Crystal record: Al2GaBAs4 (P-42m)

Al2GaBAs4 was built from GaAs (F-43m) by replacing 75% of the Ga by Al in an ordered pattern, then replacing 33.3% of the Al by B in an ordered pattern.

Method
The geometry is from PBEsol (VASP, 520 eV cutoff) under symmetry constraints. Single-point runs followed with G0W0@PBE (VASP). Values from the machine-learned potential PET-MAD-S 1.6 follow a separate relaxation.

Computing times, on virtual CPUs of a shared server
Method | k-points | One run
PBEsol (VASP) | 4×4×4 | not given
mBJ (VASP) | 4×4×4 | not given
HSE06@PBE (GPAW) | 3×3×3 | 39 s on 2 CPUs
G0W0@PBE (VASP) | 2×2×2 | not given
PET-MAD-S 1.6 | n/a | under 1 s on 1 CPU
One run is the wall time to compute the 8-atom cell from scratch, at fixed geometry with those k-points, plus any analysis of its bands, orbitals and charges, which differs between methods.

The G0W0@PBE gap is rough, as its k-mesh is coarse.

Properties
Property | PBEsol | G0W0@PBE | PET-MAD-S 1.6
Band gap (eV) | 0.49 | 1.03 | n/a
Formation energy (eV/atom) | −0.176 | n/a | −0.311
Volume per atom (Å³) | 20.31 | n/a | 20.33
Bulk modulus (GPa) | 83 | n/a | 78

In PBEsol the gap is indirect; the valence edge is mainly As p.

Stability
At 0 K, PBEsol finds no imaginary vibration at the zone centre. Its PBEsol energy of mixing from Al3GaAs4 and GaB3As4 in the P-43m structure is +66 meV/atom.

Structure
data_Al2GaBAs4
_symmetry_space_group_name_H-M 'P-42m'
_symmetry_Int_Tables_number 111
_cell_length_a 5.443
_cell_length_b 5.443
_cell_length_c 5.485
_cell_angle_alpha 90
_cell_angle_beta 90
_cell_angle_gamma 90
loop_
_atom_site_label
_atom_site_fract_x
_atom_site_fract_y
_atom_site_fract_z
B1 0 0 0
Al1 0 0.5 0.5
Ga1 0.5 0.5 0
As1 0.2271 0.2271 0.2279